Relaxed structures: TaRuPt2

One point defect at a time was put into TaRuPt2: Pt-on-Ru antisite; Ta vacancy; O interstitial. The perfect cell has 32 atoms. Its lattice was held, and the atoms relaxed.

A neutral Pt-on-Ru antisite in TaRuPt2 (P4/mmm), 32-atom cell, relaxed in r2SCAN:
{"group": "I4/mmm", "cell": {"a": 10.931, "c": 8.092}, "sites": [["Pt", "2a", 0, 0, 0], ["Pt", "16k", 0.1249, 0.3751, 0.25], ["Pt", "16m", 0.1255, 0.1255, 0.2515], ["Ru", "2b", 0, 0, 0.5], ["Ru", "4c", 0, 0.5, 0], ["Ru", "8h", 0.2496, 0.2496, 0], ["Ta", "8i", 0, 0.2545, 0], ["Ta", "8j", 0, 0.25, 0.5]]}

A neutral Pt-on-Ru antisite in TaRuPt2 (P4/mmm), 32-atom cell, relaxed in PBEsol:
{"group": "I4/mmm", "cell": {"a": 10.885, "c": 8.048}, "sites": [["Pt", "2a", 0, 0, 0], ["Pt", "16k", 0.1249, 0.3751, 0.25], ["Pt", "16m", 0.1255, 0.1255, 0.2513], ["Ru", "2b", 0, 0, 0.5], ["Ru", "4c", 0, 0.5, 0], ["Ru", "8h", 0.2496, 0.2496, 0], ["Ta", "8i", 0, 0.2544, 0], ["Ta", "8j", 0, 0.2499, 0.5]]}

A neutral Ta vacancy in TaRuPt2 (P4/mmm), 32-atom cell, relaxed in r2SCAN:
{"group": "I4/mmm", "cell": {"a": 10.931, "c": 8.092}, "sites": [["Pt", "16k", 0.1254, 0.3746, 0.25], ["Pt", "16m", 0.1244, 0.1244, 0.2488], ["Ru", "8i", 0, 0.25, 0], ["Ru", "8j", 0, 0.2508, 0.5], ["Ta", "2b", 0, 0, 0.5], ["Ta", "4c", 0, 0.5, 0], ["Ta", "8h", 0.2488, 0.2488, 0.5]]}

A neutral Ta vacancy in TaRuPt2 (P4/mmm), 32-atom cell, relaxed in PBEsol:
{"group": "I4/mmm", "cell": {"a": 10.885, "c": 8.048}, "sites": [["Pt", "16k", 0.1254, 0.3746, 0.25], ["Pt", "16m", 0.1244, 0.1244, 0.2487], ["Ru", "8i", 0, 0.2496, 0], ["Ru", "8j", 0, 0.2505, 0.5], ["Ta", "2b", 0, 0, 0.5], ["Ta", "4c", 0, 0.5, 0], ["Ta", "8h", 0.2489, 0.2489, 0.5]]}

A neutral O interstitial in TaRuPt2 (P4/mmm), 32-atom cell, relaxed in r2SCAN:
{"group": "Fmmm", "cell": {"a": 8.092, "b": 15.458, "c": 15.458}, "sites": [["O", "4a", 0, 0, 0], ["Pt", "8d", 0.25, 0, 0.25], ["Pt", "8e", 0.25, 0.25, 0], ["Pt", "8f", 0.25, 0.25, 0.25], ["Pt", "8g", 0.2194, 0, 0.5], ["Pt", "32p", 0.2499, 0.1251, 0.375], ["Ru", "8i", 0, 0, 0.1369], ["Ru", "8i", 0, 0, 0.3707], ["Ru", "16m", 0, 0.2491, 0.124], ["Ta", "8h", 0, 0.1281, 0.5], ["Ta", "8h", 0, 0.1338, 0], ["Ta", "16m", 0, 0.1245, 0.2501]]}

A neutral O interstitial in TaRuPt2 (P4/mmm), 32-atom cell, relaxed in PBEsol:
{"group": "Fmmm", "cell": {"a": 8.048, "b": 15.394, "c": 15.394}, "sites": [["O", "4b", 0, 0, 0.5], ["Pt", "8d", 0.25, 0, 0.25], ["Pt", "8e", 0.25, 0.25, 0], ["Pt", "8f", 0.25, 0.25, 0.25], ["Pt", "8g", 0.2217, 0, 0], ["Pt", "32p", 0.2496, 0.1251, 0.1251], ["Ru", "8i", 0, 0, 0.1284], ["Ru", "8i", 0, 0, 0.3637], ["Ru", "16m", 0, 0.2492, 0.3757], ["Ta", "8h", 0, 0.1278, 0], ["Ta", "8h", 0, 0.1335, 0.5], ["Ta", "16m", 0, 0.1249, 0.2499]]}
